Relaxed structures: Zn6SeS2Te3

Biaxial strain was applied to Zn6SeS2Te3 in the (0001) plane. Positive strain is tensile. The atoms and the rest of the lattice relaxed, so that the only stress is the imposed one.

Zn6SeS2Te3 (P31m), -1.6% biaxial strain in the (0001) plane, relaxed in PBEsol:
{"group": "P31m", "cell": {"a": 6.933, "c": 6.753}, "sites": [["S", "2b", "1/3", "2/3", 0.1244], ["Se", "1a", 0, 0, 0.1251], ["Te", "3c", 0, 0.6624, 0.6315], ["Zn", "1a", 0, 0, 0.4841], ["Zn", "2b", "1/3", "2/3", 0.4663], ["Zn", "3c", 0, 0.6547, 0.0199]]}

Zn6SeS2Te3 (P31m), -0.8% biaxial strain in the (0001) plane, relaxed in PBEsol:
{"group": "P31m", "cell": {"a": 6.989, "c": 6.721}, "sites": [["S", "2b", "1/3", "2/3", 0.1235], ["Se", "1a", 0, 0, 0.124], ["Te", "3c", 0, 0.6625, 0.6302], ["Zn", "1a", 0, 0, 0.4852], ["Zn", "2b", "1/3", "2/3", 0.4677], ["Zn", "3c", 0, 0.6546, 0.0209]]}

Zn6SeS2Te3 (P31m), +0.8% biaxial strain in the (0001) plane, relaxed in PBEsol:
{"group": "P31m", "cell": {"a": 7.102, "c": 6.659}, "sites": [["S", "2b", "1/3", "2/3", 0.1219], ["Se", "1a", 0, 0, 0.1221], ["Te", "3c", 0, 0.6628, 0.6277], ["Zn", "1a", 0, 0, 0.4875], ["Zn", "2b", "1/3", "2/3", 0.4703], ["Zn", "3c", 0, 0.6545, 0.0226]]}

Zn6SeS2Te3 (P31m), +1.6% biaxial strain in the (0001) plane, relaxed in PBEsol:
{"group": "P31m", "cell": {"a": 7.158, "c": 6.629}, "sites": [["S", "2b", "1/3", "2/3", 0.1212], ["Se", "1a", 0, 0, 0.1212], ["Te", "3c", 0, 0.6629, 0.6265], ["Zn", "1a", 0, 0, 0.4886], ["Zn", "2b", "1/3", "2/3", 0.4715], ["Zn", "3c", 0, 0.6545, 0.0234]]}

Zn6SeS2Te3 (P31m), +1.6% biaxial strain in the (0001) plane, other dimensions held, relaxed in PBEsol:
{"group": "P31m", "cell": {"a": 7.158, "c": 6.69}, "sites": [["S", "2b", "1/3", "2/3", 0.1223], ["Se", "1a", 0, 0, 0.1225], ["Te", "3c", 0, 0.6629, 0.627], ["Zn", "1a", 0, 0, 0.488], ["Zn", "2b", "1/3", "2/3", 0.4709], ["Zn", "3c", 0, 0.6545, 0.0223]]}
